Relaxed structures: Pb3CdS4

Films of Pb3CdS4 with (11-20) faces were cut to different thicknesses. Each has the bulk's composition, and bare surfaces. Indices refer to the conventional cell of the ordered crystal (R-3m). The in-plane lattice was held at the bulk's, and all atoms relaxed.

Pb3CdS4 (R-3m), relaxed in PBE (VASP):
{"group": "R-3m", "cell": {"a": 4.158, "c": 40.706}, "sites": [["Cd", "3a", 0, 0, 0], ["Pb", "3b", 0, 0, 0.5], ["Pb", "6c", 0, 0, 0.2535], ["S", "6c", 0, 0, 0.1232], ["S", "6c", 0, 0, 0.3691]]}

The (11-20) surface of Pb3CdS4 (R-3m), 4.2 Å film, relaxed in PBE (VASP):
16
Lattice="13.7792 0.0002 0 -1.2551 7.0926 0 0 0 15.0782" pbc="T T F"
Pb 6.89 0 6.446
Pb 3.086 1.77 6.54
Pb 9.438 5.323 6.54
S 11.856 1.35 6.587
S 0.669 5.743 6.587
S 8.135 2.743 6.853
S 4.389 4.35 6.853
Cd -0.628 3.546 7.373
Cd 0 0 7.705
S 5.016 0.803 8.225
S 7.508 6.29 8.225
Pb 10.066 1.776 8.538
S 1.296 2.197 8.491
S 11.228 4.896 8.491
Pb 2.458 5.316 8.538
Pb 6.262 3.546 8.632

The (11-20) surface of Pb3CdS4 (R-3m), 6.2 Å film, relaxed in PBE (VASP):
24
Lattice="13.7792 0.0002 0 -1.2551 7.0926 0 0 0 17.1564" pbc="T T F"
Pb 3.32 2.093 6.476
S 8.127 2.623 6.492
S 4.397 4.47 6.492
Pb 9.204 5 6.476
Pb 6.89 0 6.616
S 12.352 1.289 6.618
S 0.172 5.804 6.618
Cd -0.628 3.546 6.767
Cd 0 0 8.578
S 5.049 0.84 8.578
Pb 10.374 1.8 8.578
S 1.639 2.427 8.578
Pb 6.262 3.546 8.578
S 10.885 4.666 8.578
Pb 2.15 5.292 8.578
S 7.475 6.253 8.578
Cd -0.628 3.546 10.389
Pb 6.89 0 10.54
S 12.352 1.289 10.539
S 0.172 5.804 10.539
Pb 3.32 2.093 10.68
S 8.127 2.623 10.664
S 4.397 4.47 10.664
Pb 9.204 5 10.68

The (11-20) surface of Pb3CdS4 (R-3m), 8.3 Å film, relaxed in PBE (VASP):
32
Lattice="13.7792 0.0002 0 -1.2551 7.0926 0 0 0 19.2345" pbc="T T F"
S 11.938 1.381 6.27
Pb 3.198 1.835 6.325
Pb 9.326 5.258 6.325
S 0.586 5.712 6.27
Pb 6.89 0 6.351
S 8.136 2.737 6.544
S 4.388 4.356 6.544
Cd -0.628 3.546 6.956
Cd 0 0 7.332
S 5 0.79 8.141
S 7.524 6.303 8.141
S 1.328 2.245 8.221
S 11.197 4.848 8.221
Pb 10.16 1.894 8.315
Pb 2.364 5.198 8.315
Pb 6.262 3.546 8.391
Pb 6.89 0 10.843
Pb 2.991 1.652 10.92
Pb 9.533 5.441 10.92
S 11.824 1.302 11.013
S 0.7 5.791 11.013
S 8.152 2.757 11.093
S 4.372 4.336 11.093
Cd -0.628 3.546 11.902
Cd 0 0 12.278
S 5.016 0.81 12.691
S 7.508 6.283 12.691
Pb 9.954 1.712 12.909
Pb 6.262 3.546 12.884
Pb 2.57 5.381 12.909
S 1.214 2.165 12.964
S 11.311 4.927 12.964

The (11-20) surface of Pb3CdS4 (R-3m), 10.4 Å film, relaxed in PBE (VASP):
40
Lattice="13.7792 0.0002 0 -1.2551 7.0926 0 0 0 21.3127" pbc="T T F"
Pb 6.89 0 6.34
S 8.266 2.685 6.443
S 4.258 4.408 6.443
Pb 3.174 1.956 6.471
Pb 9.35 5.137 6.471
S 12.282 1.277 6.634
S 0.242 5.815 6.634
Cd -0.628 3.546 6.949
S 5.103 0.814 8.231
S 7.421 6.279 8.231
Pb 10.203 1.813 8.421
Pb 6.262 3.546 8.367
Pb 2.321 5.28 8.421
Cd 0 0 8.469
S 1.491 2.445 8.571
S 11.033 4.648 8.571
Pb 6.89 0 10.656
S 12.35 1.204 10.656
Pb 3.264 1.92 10.656
S 8.091 2.665 10.656
Cd -0.628 3.546 10.656
S 4.433 4.428 10.656
Pb 9.26 5.172 10.656
S 0.174 5.888 10.656
S 1.491 2.445 12.741
S 11.033 4.648 12.741
Cd 0 0 12.844
Pb 10.203 1.813 12.892
Pb 6.262 3.546 12.945
Pb 2.321 5.28 12.892
S 5.103 0.814 13.082
S 7.421 6.279 13.082
Cd -0.628 3.546 14.364
S 12.282 1.277 14.678
S 0.242 5.815 14.678
Pb 3.174 1.956 14.842
Pb 9.35 5.137 14.842
S 8.266 2.685 14.87
S 4.258 4.408 14.87
Pb 6.89 0 14.972
